Crystal record: RuRhNiCu (Cmm2)

The starting structure is that of NiCu3 (Cmmm), with 1/3 of the Cu replaced by Ru and 1/3 of the Cu replaced by Rh in one ordered arrangement.

Method
We optimised the atoms and lattice with plane-wave PBEsol in our DFT code, keeping the symmetry. For comparison we relaxed it with the hybrid HSE06 (our DFT code), the machine-learned potential PET-OMat-S and r2SCAN (our DFT code).

Computing times, on virtual CPUs of a shared Intel Xeon server
Method | k-points | One run
PBEsol (our DFT code) | 17×17×5 | 2.7 min on 1 CPU
r2SCAN (our DFT code) | 17×17×5 | 2.2 min on 1 CPU
r2SCAN-L (VASP) | 17×17×5 | not given
HSE06 (our DFT code) | 14×14×4 | 4.1 min on 6 CPUs
RPA@r2SCAN (VASP) | n/a | not given
PET-OMat-S | n/a | 1.1 s on 1 CPU
One run is the wall time to compute the 4-atom cell from scratch, at fixed geometry with those k-points, plus any analysis of its bands, orbitals and charges, which differs between methods. The RPA's time for a cell covers about twenty starts of its program, on the primitive cell and several k-meshes, which count as one run.

A machine-learned potential finds that this structure, once disturbed, distorts and gains at least 146 meV per atom. The properties listed below are for a state with no moment on Ni. The Fermi velocity is from interpolated bands, which at times puts it 10 to 20% too low. HSE06 tends to make a metal's bands too wide and its moments too large, so a GGA is often nearer to measurement. The density of states is a broadened average over interpolated bands, and can be 20% or more from the value at the Fermi level itself.

Structure
The crystal is orthorhombic (Cmm2). Its primitive cell in extended XYZ format, in Å:
4
Lattice="1.3371 -2.1837 0 1.3371 2.1837 0 0 0 8.5911" pbc="T T T"
Ni 0 0 8.575
Cu 0 0 4.293
Ru 1.337 0 6.499
Rh 1.337 0 2.11

Properties
Formation energy (eV/atom): PBEsol gives 0.294, HSE06 gives 0.336, PET-OMat-S gives 0.268, r2SCAN gives 0.295
Volume per atom (Å³): PBEsol gives 12.54, HSE06 gives 12.67, PET-OMat-S gives 13.05, r2SCAN gives 12.70
Density of states at E_F (states/eV per atom): PBEsol gives 1.46, HSE06 gives 0.75, r2SCAN gives 1.33
Mean Fermi velocity (10⁵ m/s): PBEsol gives 2.6, HSE06 gives 4.8, r2SCAN gives 2.8

It has no band gap in PBEsol, and the states at the Fermi level are mainly Ni d, Ru d and Rh d. It has none in HSE06 either.

Stability
At 0 K, PET-OMat-S finds it unstable, with imaginary vibration at the zone centre (down to 124i cm⁻¹). In PBEsol it is unstable against its elements. The RPA's numerical error is about 5 meV per atom in a crystal with a clear gap and 15 in one without, or at times three times that, so it doesn't resolve smaller differences. Its formation energies count from magnetic elements whose own energies can be 0.1 to 0.2 eV per atom off. In RPA@r2SCAN (VASP), at the PBEsol geometry and so with some strain energy, this crystal's formation energy from the elements is 0.270 eV/atom.